Relaxed structures: BSeF

In BSeF, every Se atom was replaced by S or Te. Each began in the structure of BSeF, and the atoms and the lattice relaxed within its symmetry.

BSeF (P3m1), relaxed in rev-vdW-DF2 (VASP) (doubtful: two programs disagree under rev-vdW-DF2):
{"group": "P3m1", "cell": {"a": 3.288, "c": 5.088}, "sites": [["B", "1a", 0, 0, 0.0023], ["F", "1a", 0, 0, 0.7354], ["Se", "1b", "1/3", "2/3", 0.1856]]}

BSF (P3m1), relaxed in r2SCAN+D3(BJ) (VASP):
{"group": "P3m1", "cell": {"a": 3.066, "c": 4.972}, "sites": [["B", "1a", 0, 0, 0.0094], ["F", "1a", 0, 0, 0.7374], ["S", "1b", "1/3", "2/3", 0.1765]]}

BSF (P3m1), relaxed in rev-vdW-DF2 (VASP):
{"group": "P3m1", "cell": {"a": 3.074, "c": 4.976}, "sites": [["B", "1a", 0, 0, 0.0092], ["F", "1a", 0, 0, 0.7358], ["S", "1b", "1/3", "2/3", 0.1783]]}

BTeF (P3m1), relaxed in rev-vdW-DF2 (VASP) (doubtful: two programs disagree under rev-vdW-DF2):
{"group": "P3m1", "cell": {"a": 3.619, "c": 5.218}, "sites": [["B", "1a", 0, 0, 0.9955], ["F", "1a", 0, 0, 0.7342], ["Te", "1b", "1/3", "2/3", 0.1936]]}

BSF (P3m1), held on the lattice of BSeF, relaxed in r2SCAN+D3(BJ) (VASP):
{"group": "P3m1", "cell": {"a": 3.273, "c": 5.083}, "sites": [["B", "1a", 0, 0, 0.0104], ["F", "1a", 0, 0, 0.7465], ["S", "1b", "1/3", "2/3", 0.1664]]}

BSF (P3m1), held on the lattice of BSeF, relaxed in rev-vdW-DF2 (VASP):
{"group": "P3m1", "cell": {"a": 3.288, "c": 5.089}, "sites": [["B", "1a", 0, 0, 0.0104], ["F", "1a", 0, 0, 0.7449], ["S", "1b", "1/3", "2/3", 0.168]]}
